Relaxed structures: TiRu2Al

Films of TiRu2Al with (110) faces were cut to different thicknesses. Each has the bulk's composition, and bare surfaces. The in-plane lattice was held at the bulk's, and all atoms relaxed.

The (110) surface of TiRu2Al (P4/mmm), 4.3 Å film, relaxed in PBEsol:
8
Lattice="5.9974 0 0 0 4.2698 0 0 0 15.1349" pbc="T T F"
Al 2.999 2.135 6.423
Ti 0 2.135 6.507
Ru 1.488 0 6.623
Ru 4.51 0 6.623
Ru 1.488 2.135 8.512
Ru 4.51 2.135 8.512
Ti 0 0 8.628
Al 2.999 0 8.712

The (110) surface of TiRu2Al (P4/mmm), 6.4 Å film, relaxed in PBEsol:
12
Lattice="5.9974 0 0 0 4.2698 0 0 0 17.2698" pbc="T T F"
Ti 0 2.135 6.542
Al 2.999 2.135 6.455
Ru 1.532 0 6.59
Ru 4.466 0 6.59
Ti 0 0 8.635
Al 2.999 0 8.635
Ru 1.486 2.135 8.635
Ru 4.511 2.135 8.635
Ru 1.532 0 10.68
Ru 4.466 0 10.68
Ti 0 2.135 10.728
Al 2.999 2.135 10.815

The (110) surface of TiRu2Al (P4/mmm), 8.5 Å film, relaxed in PBEsol:
16
Lattice="5.9974 0 0 0 4.2698 0 0 0 19.4047" pbc="T T F"
Ti 0 2.135 6.524
Al 2.999 2.135 6.499
Ru 1.534 0 6.587
Ru 4.463 0 6.587
Ti 0 0 8.601
Ru 1.494 2.135 8.638
Ru 4.503 2.135 8.638
Al 2.999 0 8.668
Al 2.999 2.135 10.737
Ru 1.494 0 10.767
Ru 4.503 0 10.767
Ti 0 2.135 10.804
Ru 1.534 2.135 12.817
Ru 4.463 2.135 12.817
Ti 0 0 12.881
Al 2.999 0 12.906

The (110) surface of TiRu2Al (P4/mmm), 10.7 Å film, relaxed in PBEsol:
20
Lattice="5.9974 0 0 0 4.2698 0 0 0 21.5396" pbc="T T F"
Ti 0 2.135 6.53
Al 2.999 2.135 6.492
Ru 1.524 0 6.579
Ru 4.473 0 6.579
Ti 0 0 8.609
Ru 1.498 2.135 8.632
Ru 4.5 2.135 8.632
Al 2.999 0 8.677
Ru 1.503 0 10.77
Ru 4.495 0 10.77
Ti 0 2.135 10.77
Al 2.999 2.135 10.77
Ti 0 0 12.931
Al 2.999 0 12.862
Ru 1.498 2.135 12.907
Ru 4.5 2.135 12.907
Ru 1.524 0 14.96
Ru 4.473 0 14.96
Ti 0 2.135 15.01
Al 2.999 2.135 15.048
